Crystal record: Co4P4Se3S (R3)

Co4P4Se3S was derived from RhPSe (P213) by replacing Rh by Co, then replacing 25% of the Se by S in an ordered pattern.

The geometry is from r2SCAN (our DFT code, 500 eV cutoff) under symmetry constraints. Values from the hybrid HSE06 (VASP), PBEsol (VASP) and LDA+U (our DFT code; an effective U of 3.3 eV on Co d (orthogonalised atomic orbitals)) follow a separate relaxation.

Computing times, on virtual CPUs of a shared AMD EPYC server
Method | k-points | One run
r2SCAN (our DFT code) | 5×5×5 | 55 s on 1 CPU
PBEsol (VASP) | 5×5×5 | not given
LDA+U (our DFT code) | 5×5×5 | 22 s on 1 CPU
HSE06 (VASP) | 3×3×3 | not given
One run is the wall time to compute the 12-atom cell from scratch, at fixed geometry with those k-points, plus any analysis of its bands, orbitals and charges, which differs between methods. Semilocal runs correct the energies, forces and stresses of HSE06 (VASP) for a coarse k-mesh, and a single run's time leaves them out.

The properties listed below are for a state with no moment on Co. The formation energy's elemental references include orthorhombic P and the S8 molecule. The HSE06 k-mesh is coarse, which can put its gap about 0.05 eV off.

The crystal is trigonal, R3 (No. 146, hexagonal axes), with a = 7.828 Å, c = 9.622 Å. Its sites are P 3a (0, 0, 0.612), 9b (0.2526, 0.2447, 0.128); S 3a (0, 0, 0.384); Se 9b (0.4132, 0.0869, 0.207); Co 3a (0, 0, 0.011), 9b (0.1784, 0.3350, 0.330).

At 0 K, r2SCAN finds no imaginary vibration at the zone centre. Its r2SCAN energy of mixing from CoPSe and CoPS in the P213 structure is +11 meV/atom.

Property | r2SCAN | HSE06 | PBEsol | LDA+U
Band gap (eV) | 1.17 | 1.75 | 0.86 | 0.90
Formation energy (eV/atom) | −0.482 | −0.494 | −0.577 | n/a
Volume per atom (Å³) | 14.18 | 13.99 | 13.71 | 13.45
Mean static permittivity | 22.7 | n/a | n/a | 24.2
Bulk modulus (GPa) | n/a | n/a | 164 | 169
Harmonic-mean electron mass (m_e) | 3.803 | 1.762 | n/a | 2.400
Harmonic-mean hole mass (m_e) | 0.44 | n/a | 0.42 | n/a

In r2SCAN the gap is indirect; the valence edge is mainly P p, Se p and Co d; the conduction edge is mainly Co d.